Computed properties of In4BAs2PSb2 (Cm)

This crystal was modelled from Ga4BAs3Sb2 (Cm; itself made from GaAs by substitution) by replacing Ga by In, then replacing 33.3% of the As by P in an ordered pattern.

Method
Structure relaxed by r2SCAN in our DFT code. Relaxed separately: the hybrid HSE06 (our DFT code) and PBEsol (our DFT code).

Computing times, on virtual CPUs of a shared AMD EPYC server
Method | k-points | One run
r2SCAN (our DFT code) | 6×6×6 | 3.5 min on 1 CPU
PBEsol (our DFT code) | 6×6×6 | 2.1 min on 1 CPU
mBEEF (VASP) | 6×6×6 | not given
r2SCAN+rVV10 (our DFT code) | 6×6×6 | 1.7 min on 1 CPU
HSE06 (our DFT code) | 4×4×4 | 2.6 min on 2 CPUs
HSEsol (our DFT code) | 4×4×4 | 2.7 min on 2 CPUs
One run is the wall time to compute the 10-atom cell from scratch, at fixed geometry with those k-points, plus any analysis of its bands, orbitals and charges, which differs between methods. Semilocal runs correct the energies, forces and stresses of HSE06 (our DFT code) and HSEsol (our DFT code) for a coarse k-mesh, and a single run's time leaves them out.

Spin-orbit coupling is left out of the properties listed below, though the crystal holds Sb. The formation energy's elemental references include orthorhombic P. The HSE06 k-mesh is coarse, which can put its gap about 0.1 eV off.

Structure
The crystal is monoclinic (Cm). Its primitive cell in JSON:
{"lattice_angstrom": [[0.0, -4.2037, 0.0], [-7.0218, 2.1019, -0.0653], [-1.9992, 2.1019, -9.1006]], "species": ["B", "In", "In", "In", "In", "P", "As", "As", "Sb", "Sb"], "fractional": [[0.6019, 0.8235, 0.3804], [0.9986, 0.982, 0.0153], [0.1869, 0.5884, 0.7855], [0.7977, 0.3972, 0.1982], [0.4097, 0.2027, 0.6166], [0.9996, 0.2307, 0.7686], [0.6015, 0.0243, 0.1787], [0.7908, 0.6417, 0.9399], [0.182, 0.8564, 0.5075], [0.4313, 0.5033, 0.3593]]}

Stability
At 0 K, r2SCAN finds no imaginary vibration at the zone centre. Its r2SCAN energy of mixing from In4BAs3Sb2 and In4BP3Sb2 in the Cm structure is +5 meV/atom.

Properties
Method | Band gap (eV) | Formation energy (eV/atom) | Volume per atom (Å³) | Bulk modulus (GPa)
r2SCAN | 0.05 | −0.137 | 26.81 | n/a
HSE06 | 0.39 | −0.112 | 26.66 | n/a
PBEsol | 0.00 | 0.009 | 26.38 | 59

The r2SCAN gap is so narrow that the bands may be crossed or inverted.